Relaxed structures: MnPtNi2

A uniaxial stress strained MnPtNi2 along [001]. Positive strain is tensile. Indices refer to the conventional cell of the ordered crystal (Pmmm). On the tetragonal axes of the simpler crystal in which Mn and Pt aren't told apart, [001] is of the type <100>. The atoms and the rest of the lattice relaxed, so that the only stress is the imposed one.

MnPtNi2 (Pmmm), -1% uniaxial strain along [001], spin-polarized, relaxed in PBE (Quantum ESPRESSO):
{"group": "Pmmm", "cell": {"a": 2.697, "b": 3.656, "c": 5.199}, "sites": [["Mn", "1a", 0, 0, 0], ["Ni", "2t", 0.5, 0.5, 0.2464], ["Pt", "1c", 0, 0, 0.5]]}

MnPtNi2 (Pmmm), -0.5% uniaxial strain along [001], spin-polarized, relaxed in PBE (Quantum ESPRESSO):
{"group": "Pmmm", "cell": {"a": 2.697, "b": 3.645, "c": 5.225}, "sites": [["Mn", "1a", 0, 0, 0], ["Ni", "2t", 0.5, 0.5, 0.2461], ["Pt", "1c", 0, 0, 0.5]]}

MnPtNi2 (Pmmm), +0.5% uniaxial strain along [001], spin-polarized, relaxed in PBE (Quantum ESPRESSO):
{"group": "Pmmm", "cell": {"a": 2.696, "b": 3.623, "c": 5.278}, "sites": [["Mn", "1a", 0, 0, 0], ["Ni", "2t", 0.5, 0.5, 0.2454], ["Pt", "1c", 0, 0, 0.5]]}

MnPtNi2 (Pmmm), +1% uniaxial strain along [001], spin-polarized, relaxed in PBE (Quantum ESPRESSO):
{"group": "Pmmm", "cell": {"a": 2.696, "b": 3.611, "c": 5.304}, "sites": [["Mn", "1a", 0, 0, 0], ["Ni", "2t", 0.5, 0.5, 0.245], ["Pt", "1c", 0, 0, 0.5]]}

MnPtNi2 (Pmmm), +1% uniaxial strain along [001], other dimensions held, spin-polarized, relaxed in PBE (Quantum ESPRESSO):
{"group": "Pmmm", "cell": {"a": 2.697, "b": 3.634, "c": 5.304}, "sites": [["Mn", "1a", 0, 0, 0], ["Ni", "2t", 0.5, 0.5, 0.2458], ["Pt", "1c", 0, 0, 0.5]]}
